Relaxed structures: Sn3Se2Te

One point defect at a time was put into Sn3Se2Te: Se vacancy; Sn vacancy (next to 3 Se and 3 Te); Sn-on-Te antisite. The perfect cell has 24 atoms. Its lattice was held, and the atoms relaxed.

A neutral Se vacancy in Sn3Se2Te (P-3m1), 24-atom cell, relaxed in PBEsol (VASP):
{"group": "P3m1", "cell": {"a": 8.572, "c": 10.488}, "sites": [["Se", "1c", "2/3", "1/3", 0.1491], ["Se", "3d", 0.0004, 0.5002, 0.8404], ["Se", "3d", 0.1674, 0.3347, 0.1606], ["Sn", "1a", 0, 0, 0.3156], ["Sn", "1b", "1/3", "2/3", 0.9984], ["Sn", "1c", "2/3", "1/3", 0.679], ["Sn", "3d", 0.0041, 0.502, 0.3184], ["Sn", "3d", 0.1587, 0.3175, 0.6875], ["Sn", "3d", 0.3305, 0.1653, 0.9942], ["Te", "1b", "1/3", "2/3", 0.5157], ["Te", "3d", 0.3333, 0.1667, 0.4995]]}

A neutral Sn vacancy (next to 3 Se and 3 Te) in Sn3Se2Te (P-3m1), 24-atom cell, relaxed in PBEsol (VASP):
{"group": "P3m1", "cell": {"a": 8.572, "c": 10.488}, "sites": [["Se", "1a", 0, 0, 0.1556], ["Se", "1b", "1/3", "2/3", 0.8366], ["Se", "3d", 0.008, 0.504, 0.1583], ["Se", "3d", 0.3442, 0.1721, 0.8377], ["Sn", "1b", "1/3", "2/3", 0.3385], ["Sn", "1c", "2/3", "1/3", 0.9929], ["Sn", "3d", 0.1677, 0.3353, 0.0003], ["Sn", "3d", 0.3313, 0.1656, 0.3205], ["Sn", "3d", 0.5017, 0.0033, 0.6826], ["Te", "1c", "2/3", "1/3", 0.4971], ["Te", "3d", 0.1613, 0.3226, 0.4999]]}

A neutral Sn-on-Te antisite in Sn3Se2Te (P-3m1), 24-atom cell, relaxed in PBEsol (VASP):
{"group": "P-3m1", "cell": {"a": 8.572, "c": 10.488}, "sites": [["Se", "2d", "1/3", "2/3", 0.1581], ["Se", "6i", 0.167, 0.334, 0.8411], ["Sn", "1a", 0, 0, 0], ["Sn", "1b", 0, 0, 0.5], ["Sn", "2d", "1/3", "2/3", 0.6829], ["Sn", "3e", 0, 0.5, 0], ["Sn", "6i", 0.1608, 0.3217, 0.3273], ["Te", "3f", 0, 0.5, 0.5]]}
